Relaxed structures: Hf3N4

Films of Hf3N4 were cut with (11-20) or (10-11) faces. Each has the bulk's composition, and bare surfaces. The in-plane lattice was held at the bulk's, and all atoms relaxed.

Hf3N4 (R-3m), relaxed in HSE06:
{"group": "R-3m", "cell": {"a": 3.396, "c": 25.199}, "sites": [["Hf", "3a", 0, 0, 0], ["Hf", "6c", 0, 0, 0.2217], ["N", "6c", 0, 0, 0.1322], ["N", "6c", 0, 0, 0.3781]]}

The (11-20) surface of Hf3N4 (R-3m), 8.5 Å film, relaxed in HSE06:
35
Lattice="8.6253 0.0126 0 -1.3456 5.7264 0 0 0 19.7689" pbc="T T F"
N 4.757 2.162 6.247
N 2.523 3.577 6.247
Hf 2.817 1.578 6.367
Hf 4.462 4.161 6.367
N 7.272 0.849 6.763
Hf -0.673 2.863 6.844
N 0.008 4.89 6.763
Hf 0 0 8.126
N 3.295 0.845 8.101
Hf 5.513 1.285 8.11
Hf 1.767 4.454 8.11
N 3.985 4.894 8.101
N 0.667 2.239 8.253
N 6.613 3.5 8.253
N 7.207 0.683 9.884
Hf 2.569 1.622 9.884
N 4.716 2.082 9.884
Hf -0.673 2.863 9.884
N 2.564 3.657 9.884
Hf 4.711 4.117 9.884
N 0.073 5.056 9.884
N 0.667 2.239 11.516
N 6.613 3.5 11.516
Hf 0 0 11.643
N 3.295 0.845 11.668
Hf 5.513 1.285 11.659
Hf 1.767 4.454 11.659
N 3.985 4.894 11.668
Hf -0.673 2.863 12.925
N 7.272 0.849 13.006
N 0.008 4.89 13.006
Hf 2.817 1.578 13.402
Hf 4.462 4.161 13.402
N 4.757 2.162 13.522
N 2.523 3.577 13.522

The (11-20) surface of Hf3N4 (R-3m), 8.5 Å film, relaxed in PBEsol:
35
Lattice="8.5418 -0.0002 0 -1.341 5.7068 0 0 0 19.7689" pbc="T T F"
N 4.713 2.144 6.263
N 2.488 3.563 6.263
Hf 2.768 1.561 6.379
Hf 4.433 4.146 6.379
N 7.198 0.828 6.762
Hf -0.67 2.853 6.843
N 0.003 4.879 6.762
Hf 0 0 8.133
N 3.26 0.836 8.113
Hf 5.457 1.275 8.116
Hf 1.744 4.431 8.116
N 3.941 4.871 8.113
N 0.668 2.226 8.258
N 6.533 3.48 8.258
N 7.134 0.672 9.884
Hf 2.519 1.608 9.884
N 4.663 2.065 9.884
Hf -0.67 2.853 9.884
N 2.537 3.641 9.884
Hf 4.682 4.099 9.884
N 0.066 5.035 9.884
N 0.668 2.226 11.511
N 6.533 3.48 11.511
Hf 0 0 11.636
N 3.26 0.836 11.656
Hf 5.457 1.275 11.653
Hf 1.744 4.431 11.653
N 3.941 4.871 11.656
Hf -0.67 2.853 12.926
N 7.198 0.828 13.007
N 0.003 4.879 13.007
Hf 2.768 1.561 13.39
Hf 4.433 4.146 13.39
N 4.713 2.144 13.506
N 2.488 3.563 13.506

The (11-20) surface of Hf3N4 (R-3m), 8.5 Å film, relaxed in r2SCAN:
35
Lattice="8.6388 0.0166 0 -1.345 5.724 0 0 0 19.7689" pbc="T T F"
N 4.764 2.162 6.251
N 2.529 3.579 6.251
Hf 2.821 1.577 6.363
Hf 4.473 4.164 6.363
N 7.281 0.85 6.765
Hf -0.673 2.862 6.843
N 0.012 4.891 6.765
Hf 0 0 8.125
N 3.298 0.848 8.101
Hf 5.524 1.286 8.108
Hf 1.769 4.454 8.108
N 3.995 4.893 8.101
N 0.668 2.238 8.252
N 6.625 3.502 8.252
N 7.218 0.688 9.884
Hf 2.571 1.623 9.884
N 4.724 2.083 9.884
Hf -0.673 2.862 9.884
N 2.57 3.658 9.884
Hf 4.722 4.118 9.884
N 0.075 5.053 9.884
N 0.668 2.238 11.517
N 6.625 3.502 11.517
Hf 0 0 11.644
N 3.298 0.848 11.668
Hf 5.524 1.286 11.661
Hf 1.769 4.454 11.661
N 3.995 4.893 11.668
Hf -0.673 2.862 12.926
N 7.281 0.85 13.004
N 0.012 4.891 13.004
Hf 2.821 1.577 13.406
Hf 4.473 4.164 13.406
N 4.764 2.162 13.518
N 2.529 3.579 13.518

The (10-11) surface of Hf3N4 (R-3m), 14.6 Å film, relaxed in HSE06:
35
Lattice="8.6253 0.0108 0 -0.6728 3.3289 0 0 0 26.8467" pbc="T T F"
N 0.031 1.739 6.385
Hf 1.251 0.253 6.898
N 3.249 0.657 7.023
N 5.778 2.9 7.275
Hf 3.851 2.511 7.611
Hf 7.108 1.437 7.811
N 0.459 0.093 8.853
N 3.578 2.455 9.649
N 6.395 1.292 9.856
Hf 1.362 2.008 10.025
Hf 6.983 3.144 10.691
Hf 4.434 0.896 10.793
N 2.334 0.472 10.923
N -0.034 1.726 11.697
N 5.893 2.923 12.437
N 4 0.808 12.838
Hf 1.797 0.363 12.932
Hf 7.273 1.47 13.423
Hf 4.124 2.566 13.915
N 1.921 2.121 14.009
N 0.028 0.006 14.41
N 5.955 1.204 15.149
N 3.587 2.457 15.923
Hf 1.487 2.033 16.053
Hf 6.89 3.125 16.156
Hf 4.559 0.921 16.822
N 8.152 1.648 16.991
N 2.344 0.474 17.197
N 5.462 2.836 17.993
Hf 7.438 1.503 19.035
Hf 2.07 0.418 19.236
N 0.143 0.029 19.572
N 2.672 2.272 19.823
Hf 4.67 2.676 19.948
N 5.89 1.19 20.462

The (10-11) surface of Hf3N4 (R-3m), 14.6 Å film, relaxed in PBEsol:
35
Lattice="8.5418 -0.0001 0 -0.6705 3.3175 0 0 0 26.8467" pbc="T T F"
N 0.087 1.744 6.387
Hf 1.303 0.263 6.927
N 3.291 0.665 7.044
N 5.786 2.896 7.286
Hf 3.872 2.509 7.658
Hf 7.104 1.436 7.833
N 0.496 0.1 8.862
N 3.6 2.454 9.688
N 6.379 1.289 9.86
Hf 1.403 2.01 10.012
Hf 6.965 3.134 10.693
Hf 4.457 0.901 10.836
N 2.352 0.475 10.92
N 0.002 1.727 11.713
N 5.83 2.905 12.42
Hf 1.779 0.359 12.91
N 3.965 0.801 12.855
Hf 7.201 1.455 13.423
Hf 4.081 2.551 13.937
N 1.895 2.109 13.992
N 0.03 0.006 14.427
N 5.858 1.184 15.134
N 3.508 2.435 15.926
Hf 1.403 2.01 16.011
Hf 6.766 3.094 16.154
Hf 4.457 0.901 16.835
N 8.023 1.622 16.987
N 2.26 0.457 17.159
N 5.364 2.811 17.984
Hf 7.298 1.475 19.013
Hf 1.988 0.402 19.189
N 0.074 0.015 19.561
N 2.569 2.246 19.803
Hf 4.557 2.647 19.92
N 5.773 1.167 20.46

The (10-11) surface of Hf3N4 (R-3m), 14.6 Å film, relaxed in r2SCAN:
35
Lattice="8.6388 0.0143 0 -0.6725 3.3275 0 0 0 26.8467" pbc="T T F"
N 0.003 1.732 6.387
Hf 1.227 0.248 6.91
N 3.229 0.653 7.014
N 5.76 2.896 7.274
Hf 3.829 2.506 7.603
Hf 7.091 1.433 7.808
N 0.442 0.089 8.861
N 3.573 2.454 9.643
N 6.39 1.291 9.857
Hf 1.344 2.003 10.028
Hf 6.981 3.143 10.69
Hf 4.427 0.895 10.784
N 2.328 0.47 10.925
N -0.041 1.723 11.695
N 5.903 2.925 12.443
N 4.007 0.81 12.834
Hf 1.796 0.363 12.936
Hf 7.285 1.472 13.423
Hf 4.135 2.567 13.911
N 1.924 2.121 14.012
N 0.029 0.006 14.404
N 5.972 1.207 15.152
N 3.604 2.46 15.922
Hf 1.505 2.036 16.063
Hf 6.917 3.13 16.157
Hf 4.587 0.927 16.818
N 8.18 1.653 16.99
N 2.358 0.477 17.204
N 5.489 2.841 17.986
Hf 7.479 1.512 19.038
Hf 2.102 0.425 19.243
N 0.172 0.035 19.572
N 2.703 2.278 19.833
Hf 4.704 2.682 19.936
N 5.929 1.198 20.459
